Relaxed structures: Ga3AlSb4

In Ga3AlSb4, one Sb atom in 16 (next to 4 Ga) was replaced by Ge or Sn. All runs used one cell of 32 atoms, in which the atoms and the lattice relaxed.

Ga3AlSb4 (C2221), relaxed in HSE06:
{"group": "C222_1", "cell": {"a": 12.295, "b": 12.296, "c": 6.148}, "sites": [["Al", "4b", 0, 0.1253, 0.75], ["Ga", "4b", 0, 0.3754, 0.25], ["Ga", "8c", 0.2496, 0.3749, 0.7496], ["Sb", "4a", 0.1248, 0.5, 0], ["Sb", "4a", 0.1256, 0, 0], ["Sb", "8c", 0.1251, 0.2503, 0.4988]]}

Ge substituting for Sb (next to 4 Ga) in Ga3AlSb4 (C2221), 1 in 16, relaxed in r2SCAN:
32
Lattice="6.1128 -6.1119 6.1146 6.1128 6.1141 6.1168 -6.1128 -6.1119 6.1146" pbc="T T T"
Sb 1.556 -3.038 3.084
Ga 3.171 -1.423 4.486
Ga 0.01 -4.581 4.592
Sb -4.549 -6.097 6.138
Sb 1.502 -6.127 6.138
Sb -1.546 -3.085 6.127
Sb 4.567 -3.026 6.103
Sb 1.564 -0.013 6.092
Sb 4.597 3.028 6.082
Ga 3.041 -4.571 7.637
Al 0.01 -1.537 7.634
Ga 6.123 -1.53 7.638
Ga 3.053 1.541 7.634
Al 6.118 4.572 7.636
Ga -0.105 -7.527 7.748
Ga -2.942 -4.688 7.744
Sb 1.508 -9.138 9.145
Sb 7.669 -3.073 9.147
Ge -1.524 -6.111 9.172
Sb 4.572 -6.111 9.172
Sb 1.508 -3.085 9.2
Sb 4.587 0.002 9.174
Ga -0.105 -4.696 10.597
Al 0.01 -10.686 10.71
Ga 3.041 -7.651 10.708
Al 6.118 -4.569 10.711
Ga 3.053 -1.538 10.713
Ga 9.151 -1.535 10.708
Sb 1.502 -6.096 12.207
Sb 4.597 -3.024 12.266
Ga 3.038 -4.573 13.753
Sb 4.571 -6.11 15.288

Ge substituting for Sb (next to 4 Ga) in Ga3AlSb4 (C2221), 1 in 16, relaxed in PBEsol:
32
Lattice="6.0917 -6.0901 6.093 6.0917 6.0922 6.0951 -6.0917 -6.0901 6.093" pbc="T T T"
Sb 1.551 -3.028 3.077
Ga 3.16 -1.419 4.47
Ga 0.01 -4.565 4.576
Sb -4.53 -6.073 6.117
Sb 1.497 -6.108 6.116
Sb -1.543 -3.075 6.105
Sb 4.548 -3.014 6.082
Sb 1.562 -0.016 6.07
Sb 4.583 3.016 6.058
Ga 3.029 -4.555 7.61
Al 0.009 -1.531 7.608
Ga 6.102 -1.524 7.61
Ga 3.044 1.535 7.607
Al 6.098 4.556 7.609
Ga -0.104 -7.501 7.72
Ga -2.932 -4.67 7.717
Sb 1.503 -9.104 9.109
Ge -1.519 -6.09 9.14
Sb 4.553 -6.09 9.14
Sb 7.643 -3.062 9.11
Sb 4.572 0.002 9.141
Sb 1.503 -3.075 9.171
Ga -0.104 -4.679 10.56
Al 0.009 -10.648 10.672
Ga 3.029 -7.624 10.67
Al 6.098 -4.553 10.673
Ga 3.044 -1.532 10.675
Ga 9.119 -1.531 10.671
Sb 1.497 -6.072 12.164
Sb 4.583 -3.012 12.224
Ga 3.027 -4.556 13.704
Sb 4.553 -6.089 15.234

Sn substituting for Sb (next to 4 Ga) in Ga3AlSb4 (C2221), 1 in 16, relaxed in r2SCAN:
32
Lattice="6.1414 -6.1416 6.1469 6.1414 6.1417 6.147 -6.1414 -6.1416 6.1469" pbc="T T T"
Al 0.007 -1.537 1.541
Sb 1.54 -3.077 3.098
Ga 3.102 -1.512 4.593
Sb -4.596 -6.131 6.145
Sb -1.551 -3.077 6.134
Sb 1.546 -0.011 6.149
Sb 4.614 3.066 6.137
Sb 4.59 -3.065 6.159
Ga -0.024 -7.647 7.705
Ga -3.039 -4.63 7.701
Ga 3.055 -4.609 7.691
Al -0.003 -1.548 7.687
Ga 6.139 -1.526 7.677
Ga 3.081 1.534 7.674
Sn -1.532 -6.142 9.22
Sb 4.594 -6.142 9.22
Sb 1.538 -3.078 9.245
Sb 7.682 -3.065 9.196
Sb 4.609 0 9.22
Ga 3.055 -7.675 10.75
Ga -0.024 -4.636 10.736
Ga 9.208 -1.543 10.749
Al -0.003 -10.735 10.754
Al 6.148 -4.605 10.753
Ga 3.081 -1.534 10.767
Ga 6.139 1.526 10.764
Sb 1.533 -6.129 12.294
Sb 4.614 -3.066 12.303
Sb 7.674 -0.013 12.293
Ga 3.067 -4.598 13.838
Sb 7.68 -3.063 15.343
Sb 4.596 -6.142 15.367

Sn substituting for Sb (next to 4 Ga) in Ga3AlSb4 (C2221), 1 in 16, relaxed in PBEsol:
32
Lattice="6.1195 -6.1191 6.1248 6.1195 6.1192 6.1249 -6.1195 -6.1191 6.1248" pbc="T T T"
Al 0.008 -1.531 1.536
Sb 1.536 -3.066 3.089
Ga 3.091 -1.507 4.576
Sb -4.577 -6.107 6.122
Sb -1.548 -3.067 6.111
Sb 4.571 -3.053 6.139
Sb 1.543 -0.012 6.128
Sb 4.598 3.054 6.114
Ga 6.117 -1.519 7.649
Ga 3.071 1.528 7.646
Ga -0.024 -7.619 7.677
Ga -3.028 -4.612 7.673
Ga 3.043 -4.592 7.663
Al -0.003 -1.543 7.66
Sn -1.526 -6.119 9.187
Sb 4.575 -6.119 9.187
Sb 1.534 -3.068 9.215
Sb 7.655 -3.053 9.16
Sb 4.593 0 9.187
Al -0.003 -10.695 10.715
Ga 3.043 -7.646 10.712
Ga -0.024 -4.619 10.698
Al 6.127 -4.588 10.714
Ga 3.071 -1.528 10.728
Ga 9.175 -1.538 10.711
Ga 6.117 1.52 10.726
Sb 7.647 -0.014 12.249
Sb 1.527 -6.105 12.25
Sb 4.598 -3.054 12.26
Ga 3.055 -4.581 13.788
Sb 4.577 -6.119 15.312
Sb 7.653 -3.051 15.285

Sn substituting for Sb (next to 4 Ga) in Ga3AlSb4 (C2221), 1 in 16, relaxed in HSE06:
32
Lattice="6.1476 -6.1483 6.1539 6.1476 6.1471 6.1528 -6.1476 -6.1483 6.1539" pbc="T T T"
Al 0.007 -1.536 1.543
Sb 1.539 -3.079 3.096
Ga -0.002 -4.619 4.622
Ga 3.101 -1.516 4.601
Sb -1.551 -3.077 6.143
Sb 4.619 3.071 6.149
Sb -4.606 -6.138 6.15
Sb 4.596 -3.072 6.164
Sb 1.542 -0.011 6.157
Ga -0.021 -7.659 7.71
Ga -3.046 -4.633 7.707
Ga 3.061 -4.615 7.7
Al -0.003 -1.548 7.696
Ga 6.145 -1.53 7.685
Ga 3.082 1.534 7.682
Sn -1.534 -6.149 9.231
Sb 4.603 -6.149 9.231
Sb 7.687 -3.07 9.211
Sb 4.613 -0.001 9.23
Sb 1.539 -3.079 9.25
Al -0.003 -10.749 10.766
Ga 3.061 -7.683 10.762
Ga -0.021 -4.638 10.751
Al 6.155 -4.613 10.765
Ga 3.082 -1.536 10.778
Ga 9.22 -1.546 10.761
Sb 1.536 -6.137 12.309
Sb 4.619 -3.073 12.312
Sb 7.684 -0.013 12.305
Ga 3.073 -4.604 13.853
Sb 4.604 -6.149 15.384
Sb 7.687 -3.071 15.364
